Relaxed structures: NiTi

Hydrostatic pressure was applied to NiTi. The atoms and the lattice relaxed at each pressure.

NiTi (Pm-3m), unstable to distortion according to a learned potential, relaxed in vdW-DF-cx (VASP):
{"group": "Pm-3m", "cell": {"a": 2.973}, "sites": [["Ni", "1b", 0.5, 0.5, 0.5], ["Ti", "1a", 0, 0, 0]]}

NiTi (Pm-3m), unstable to distortion according to a learned potential, relaxed in r2SCAN-L (VASP):
{"group": "Pm-3m", "cell": {"a": 2.997}, "sites": [["Ni", "1b", 0.5, 0.5, 0.5], ["Ti", "1a", 0, 0, 0]]}

NiTi (Pm-3m), unstable to distortion according to a learned potential, relaxed in TPSS (VASP):
{"group": "Pm-3m", "cell": {"a": 2.979}, "sites": [["Ni", "1b", 0.5, 0.5, 0.5], ["Ti", "1a", 0, 0, 0]]}

NiTi (Pm-3m), unstable to distortion according to a learned potential, relaxed in WC (SIESTA):
{"group": "Pm-3m", "cell": {"a": 2.971}, "sites": [["Ni", "1b", 0.5, 0.5, 0.5], ["Ti", "1a", 0, 0, 0]]}

NiTi (Pm-3m), at 4 GPa, relaxed in r2SCAN (VASP):
{"group": "Pm-3m", "cell": {"a": 2.967}, "sites": [["Ni", "1b", 0.5, 0.5, 0.5], ["Ti", "1a", 0, 0, 0]]}

NiTi (Pm-3m), at 4 GPa, relaxed in PBEsol (GPAW):
{"group": "Pm-3m", "cell": {"a": 2.949}, "sites": [["Ni", "1b", 0.5, 0.5, 0.5], ["Ti", "1a", 0, 0, 0]]}

NiTi (Pm-3m), at 4 GPa, relaxed in vdW-DF-cx (VASP):
{"group": "Pm-3m", "cell": {"a": 2.952}, "sites": [["Ni", "1b", 0.5, 0.5, 0.5], ["Ti", "1a", 0, 0, 0]]}

NiTi (Pm-3m), at 4 GPa, relaxed in r2SCAN-L (VASP):
{"group": "Pm-3m", "cell": {"a": 2.974}, "sites": [["Ni", "1b", 0.5, 0.5, 0.5], ["Ti", "1a", 0, 0, 0]]}

NiTi (Pm-3m), at 4 GPa, relaxed in TPSS (VASP):
{"group": "Pm-3m", "cell": {"a": 2.958}, "sites": [["Ni", "1b", 0.5, 0.5, 0.5], ["Ti", "1a", 0, 0, 0]]}

NiTi (Pm-3m), at 4 GPa, relaxed in HSE06 (VASP):
{"group": "Pm-3m", "cell": {"a": 2.961}, "sites": [["Ni", "1b", 0.5, 0.5, 0.5], ["Ti", "1a", 0, 0, 0]]}

NiTi (Pm-3m), at 4 GPa, relaxed in WC (SIESTA):
{"group": "Pm-3m", "cell": {"a": 2.949}, "sites": [["Ni", "1b", 0.5, 0.5, 0.5], ["Ti", "1a", 0, 0, 0]]}

NiTi (Pm-3m), at 8 GPa, relaxed in r2SCAN (VASP):
{"group": "Pm-3m", "cell": {"a": 2.947}, "sites": [["Ni", "1b", 0.5, 0.5, 0.5], ["Ti", "1a", 0, 0, 0]]}

NiTi (Pm-3m), at 8 GPa, relaxed in PBEsol (GPAW):
{"group": "Pm-3m", "cell": {"a": 2.929}, "sites": [["Ni", "1b", 0.5, 0.5, 0.5], ["Ti", "1a", 0, 0, 0]]}

NiTi (Pm-3m), at 8 GPa, relaxed in vdW-DF-cx (VASP):
{"group": "Pm-3m", "cell": {"a": 2.932}, "sites": [["Ni", "1b", 0.5, 0.5, 0.5], ["Ti", "1a", 0, 0, 0]]}

NiTi (Pm-3m), at 8 GPa, relaxed in r2SCAN-L (VASP):
{"group": "Pm-3m", "cell": {"a": 2.953}, "sites": [["Ni", "1b", 0.5, 0.5, 0.5], ["Ti", "1a", 0, 0, 0]]}

NiTi (Pm-3m), at 8 GPa, relaxed in TPSS (VASP):
{"group": "Pm-3m", "cell": {"a": 2.938}, "sites": [["Ni", "1b", 0.5, 0.5, 0.5], ["Ti", "1a", 0, 0, 0]]}

NiTi (Pm-3m), at 8 GPa, relaxed in HSE06 (VASP):
{"group": "Pm-3m", "cell": {"a": 2.941}, "sites": [["Ni", "1b", 0.5, 0.5, 0.5], ["Ti", "1a", 0, 0, 0]]}

NiTi (Pm-3m), at 8 GPa, relaxed in WC (SIESTA):
{"group": "Pm-3m", "cell": {"a": 2.933}, "sites": [["Ni", "1b", 0.5, 0.5, 0.5], ["Ti", "1a", 0, 0, 0]]}

NiTi (Pm-3m), at 16 GPa, relaxed in r2SCAN (VASP):
{"group": "Pm-3m", "cell": {"a": 2.912}, "sites": [["Ni", "1b", 0.5, 0.5, 0.5], ["Ti", "1a", 0, 0, 0]]}

NiTi (Pm-3m), at 16 GPa, relaxed in PBEsol (GPAW):
{"group": "Pm-3m", "cell": {"a": 2.895}, "sites": [["Ni", "1b", 0.5, 0.5, 0.5], ["Ti", "1a", 0, 0, 0]]}

NiTi (Pm-3m), at 16 GPa, relaxed in vdW-DF-cx (VASP):
{"group": "Pm-3m", "cell": {"a": 2.897}, "sites": [["Ni", "1b", 0.5, 0.5, 0.5], ["Ti", "1a", 0, 0, 0]]}

NiTi (Pm-3m), at 16 GPa, relaxed in r2SCAN-L (VASP):
{"group": "Pm-3m", "cell": {"a": 2.917}, "sites": [["Ni", "1b", 0.5, 0.5, 0.5], ["Ti", "1a", 0, 0, 0]]}

NiTi (Pm-3m), at 16 GPa, relaxed in TPSS (VASP):
{"group": "Pm-3m", "cell": {"a": 2.904}, "sites": [["Ni", "1b", 0.5, 0.5, 0.5], ["Ti", "1a", 0, 0, 0]]}

NiTi (Pm-3m), at 16 GPa, relaxed in HSE06 (VASP):
{"group": "Pm-3m", "cell": {"a": 2.904}, "sites": [["Ni", "1b", 0.5, 0.5, 0.5], ["Ti", "1a", 0, 0, 0]]}

NiTi (Pm-3m), at 16 GPa, relaxed in WC (SIESTA):
{"group": "Pm-3m", "cell": {"a": 2.897}, "sites": [["Ni", "1b", 0.5, 0.5, 0.5], ["Ti", "1a", 0, 0, 0]]}
